Relaxed structures: CaLa2Zn6

In CaLa2Zn6, every La atom was replaced by Sc, Nd or Gd. Each began in the structure of CaLa2Zn6, and the atoms and the lattice relaxed within its symmetry.

CaLa2Zn6 (P6/mmm), unstable to distortion according to a learned potential, relaxed in PBEsol (VASP):
{"group": "P6/mmm", "cell": {"a": 7.839, "c": 3.621}, "sites": [["Ca", "1a", 0, 0, 0], ["La", "2c", "1/3", "2/3", 0], ["Zn", "6k", 0, 0.3286, 0.5]]}

CaLa2Zn6 (P6/mmm), unstable to distortion according to a learned potential, relaxed in SG4 (VASP):
{"group": "P6/mmm", "cell": {"a": 7.858, "c": 3.603}, "sites": [["Ca", "1a", 0, 0, 0], ["La", "2c", "1/3", "2/3", 0], ["Zn", "6k", 0, 0.3288, 0.5]]}

CaLa2Zn6 (P6/mmm), unstable to distortion according to a learned potential, relaxed in optB88-vdW (SIESTA):
{"group": "P6/mmm", "cell": {"a": 7.826, "c": 3.747}, "sites": [["Ca", "1a", 0, 0, 0], ["La", "2c", "1/3", "2/3", 0], ["Zn", "6k", 0, 0.3289, 0.5]]}

CaSc2Zn6 (P6/mmm), relaxed in SG4 (VASP):
{"group": "P6/mmm", "cell": {"a": 7.594, "c": 3.197}, "sites": [["Ca", "1a", 0, 0, 0], ["Sc", "2c", "1/3", "2/3", 0], ["Zn", "6k", 0, 0.3387, 0.5]]}

CaSc2Zn6 (P6/mmm), relaxed in r2SCAN (GPAW):
{"group": "P6/mmm", "cell": {"a": 7.588, "c": 3.269}, "sites": [["Ca", "1a", 0, 0, 0], ["Sc", "2c", "1/3", "2/3", 0], ["Zn", "6k", 0, 0.3389, 0.5]]}

CaSc2Zn6 (P6/mmm), relaxed in optB88-vdW (SIESTA):
{"group": "P6/mmm", "cell": {"a": 7.606, "c": 3.265}, "sites": [["Ca", "1a", 0, 0, 0], ["Sc", "2c", "1/3", "2/3", 0], ["Zn", "6k", 0, 0.3382, 0.5]]}

CaSc2Zn6 (P6/mmm), held on the lattice of CaLa2Zn6, relaxed in PBEsol (VASP):
{"group": "P6/mmm", "cell": {"a": 7.839, "c": 3.622}, "sites": [["Ca", "1a", 0, 0, 0], ["Sc", "2c", "1/3", "2/3", 0], ["Zn", "6k", 0, 0.3398, 0.5]]}
